Relaxed structures: TaNb3N4

A uniaxial stress strained TaNb3N4 along [010]. Positive strain is tensile. Indices refer to the conventional cell of the ordered crystal (Pm). The atoms and the rest of the lattice relaxed, so that the only stress is the imposed one.

TaNb3N4 (Pm), +1% uniaxial strain along [010], other dimensions held, relaxed in PBE:
{"group": "Pm", "cell": {"a": 5.655, "b": 3.256, "c": 5.733, "beta": 90.45}, "sites": [["N", "1a", 0.4045, 0, 0.3399], ["N", "1a", 0.9032, 0, 0.6653], ["N", "1b", 0.3363, 0.5, 0.7687], ["N", "1b", 0.8462, 0.5, 0.2282], ["Nb", "1a", 0.0492, 0, 0.3233], ["Nb", "1a", 0.5439, 0, 0.6766], ["Nb", "1b", 0.4773, 0.5, 0.1125], ["Ta", "1b", 0.9794, 0.5, 0.8855]]}
